Relaxed structures: CuAgIn2S2Se2

In CuAgIn2S2Se2, every In atom was replaced by Al or Ga. Each began in the structure of CuAgIn2S2Se2, and the atoms and the lattice relaxed within its symmetry.

CuAgAl2S2Se2 (P1), relaxed in r2SCAN:
8
Lattice="3.9818 -3.9852 0.0236 3.976 3.9796 -0.0168 -3.9036 -0.026 5.3788" pbc="T T T"
Al 4.118 0.955 0
Se 0.25 -0.991 1.28
S 3.932 -0.933 1.269
Al 2.172 -0.967 2.7
Ag 2.012 2.823 2.675
S 2.119 0.791 4.138
Se -1.804 1.092 4.083
Cu 0.076 -2.894 5.395

CuAgAl2S2Se2 (P1), relaxed in PBEsol:
8
Lattice="3.9347 -3.9374 0.0181 3.9307 3.9336 -0.0156 -3.8613 -0.0219 5.3939" pbc="T T T"
Al 4.071 0.946 -0.002
Se 0.221 -0.952 1.282
S 3.913 -0.944 1.274
Al 2.148 -0.953 2.704
Ag 1.99 2.788 2.682
S 2.115 0.81 4.144
Se -1.813 1.054 4.095
Cu 0.068 -2.85 5.405

CuAgGa2S2Se2 (P1), relaxed in PBEsol:
8
Lattice="3.9474 -3.9501 0.0131 3.9447 3.9476 -0.0155 -3.8778 -0.0189 5.4254" pbc="T T T"
Ga 4.081 0.951 -0.002
S 3.949 -0.976 1.283
Se 0.205 -0.936 1.286
Ga 2.149 -0.96 2.718
Ag 2.005 2.808 2.696
Se -1.846 1.042 4.122
S 2.139 0.841 4.16
Cu 0.06 -2.855 5.43

CuAgGa2S2Se2 (P1), held on the lattice of CuAgIn2S2Se2, relaxed in r2SCAN:
8
Lattice="4.1061 -4.1096 0.0057 4.1029 4.1065 -0.0314 -4.0493 -0.0241 5.8155" pbc="T T T"
Ga 4.251 0.969 -0.011
Se 0.257 -1.044 1.38
S 4.067 -0.995 1.362
Ga 2.231 -1.011 2.902
Ag 2.109 2.953 2.882
S 2.166 0.834 4.434
Se -1.89 1.13 4.426
Cu 0 -2.945 5.796

CuAgGa2S2Se2 (P1), held on the lattice of CuAgIn2S2Se2, relaxed in PBEsol:
8
Lattice="4.064 -4.0684 -0.001 4.0622 4.0666 -0.0287 -4.0114 -0.018 5.7868" pbc="T T T"
Ga 4.209 0.962 -0.014
Se 0.219 -0.997 1.37
S 4.055 -1.015 1.353
Ga 2.208 -0.989 2.884
Ag 2.077 2.931 2.866
S 2.172 0.87 4.405
Se -1.908 1.096 4.403
Cu 0.014 -2.935 5.772
